NiZnN2Cl2 (Amm2)

The starting structure is that of CuO2 (Cmcm), with Cu replaced by equal parts of Ni and Zn and O replaced by equal parts of N and Cl in one ordered arrangement.

How was it computed?
We optimised the atoms and lattice with plane-wave rev-vdW-DF2 in VASP, keeping the symmetry.

Computing times, on virtual CPUs of a shared server
Method | k-points | One run
rev-vdW-DF2 (VASP) | 11×11×11 | 2.7 min on 12 CPUs
r2SCAN+rVV10 (VASP) | 11×11×11 | 17 min on 8 CPUs
One run is the wall time to compute the 6-atom cell from scratch, at fixed geometry with those k-points, plus any analysis of its bands, orbitals and charges, which differs between methods.

A machine-learned potential finds that this structure, once disturbed, distorts and gains at least 157 meV per atom. The density of states is a broadened average over interpolated bands, and can be 20% or more from the value at the Fermi level itself. The properties listed below are for a state with no moment on Ni. The k-mesh alone can make changes of about 3% in the density of states, so its trend here is hardly resolved.

Where are the atoms?
The crystal is orthorhombic (Amm2). Its primitive cell in POSCAR format:
NiZnN2Cl2
1.0
3.4153 0 0
0 1.647 8.1025
0 -1.647 8.1025
N Cl Ni Zn
2 2 1 1
Direct
0 0.5724 0.5724
0.5 0.1809 0.1809
0.5 0.5102 0.5102
0 0.8484 0.8484
0 0.1356 0.1356
0.5 0.7525 0.7525

What does the calculation predict?
Property | rev-vdW-DF2
Formation energy (eV/atom) | 0.177
Volume per atom (Å³) | 15.19
Density of states at E_F (states/eV per atom) | 0.42

It has no band gap in rev-vdW-DF2, and the states at the Fermi level are mainly Ni d and N p.

What is known of its stability?
In rev-vdW-DF2 it is unstable against its elements.